Trigonal RbAuF6 from first principles

This crystal was derived from KAgF6 (R-3m) by replacing K by Rb, then replacing Ag by Au.

VASP relaxed the cell in HSE06, with PBE PAW potentials (F, Rb_sv, Au), a 520 eV cutoff, Gaussian smearing of 0.02 eV, 25% exact exchange screened at 0.2 1/Å, and energies, forces and stresses corrected to twice the k-points along each axis by r2SCAN's change. A copy was also relaxed with r2SCAN (VASP).

Computing times, on virtual CPUs of a shared AMD EPYC server
Method | k-points | One run
HSE06 (VASP) | 3×3×3 | not given
r2SCAN (VASP) | 5×5×5 | not given
rSCAN (GPAW) | 5×5×5 | 2.4 min on 2 CPUs
MGGAC (VASP) | 5×5×5 | not given
ωB97X (VASP) | 3×3×3 | not given
One run is the wall time to compute the 8-atom cell from scratch, at fixed geometry with those k-points, plus any analysis of its bands, orbitals and charges, which differs between methods. Semilocal runs correct the energies, forces and stresses of HSE06 (VASP) for a coarse k-mesh, and a single run's time leaves them out.

The HSE06 k-mesh is coarse, which can put its gap about 0.05 eV off.

The crystal is trigonal (R-3m). Its primitive cell in JSON:
{"lattice_angstrom": [[3.9481, 2.2794, 2.58], [-3.9481, 2.2794, 2.58], [0.0, -4.5589, 2.58]], "species": ["F", "F", "F", "F", "F", "F", "Rb", "Au"], "fractional": [[0.7583, 0.4232, 0.7583], [0.2417, 0.5768, 0.2417], [0.7583, 0.7583, 0.4232], [0.2417, 0.2417, 0.5768], [0.4232, 0.7583, 0.7583], [0.5768, 0.2417, 0.2417], [0.0, 0.0, 0.0], [0.5, 0.5, 0.5]]}

Method | Band gap (eV) | Formation energy (eV/atom) | Volume per atom (Å³)
HSE06 | 4.53 | −1.507 | 17.41
r2SCAN | 2.63 | −1.686 | 16.28

In HSE06 the gap is direct. ωB97X typically makes a semiconductor's gap 4.2 eV too wide. The hybrid ωB97X in the program VASP disagrees on the band gap, giving 9.84 eV. The Bethe-Salpeter method HSE06+BSE in the program VASP has no result, as its attraction between an electron and a hole came out nearly as large as the gap, or larger.

A sample of this composition has been made, with a cell that fits R-3 (quoted by Mazej et al., 2007).

At 0 K, PBEsol in the program VASP finds it unstable, with imaginary vibration at the zone centre (down to 43i cm⁻¹).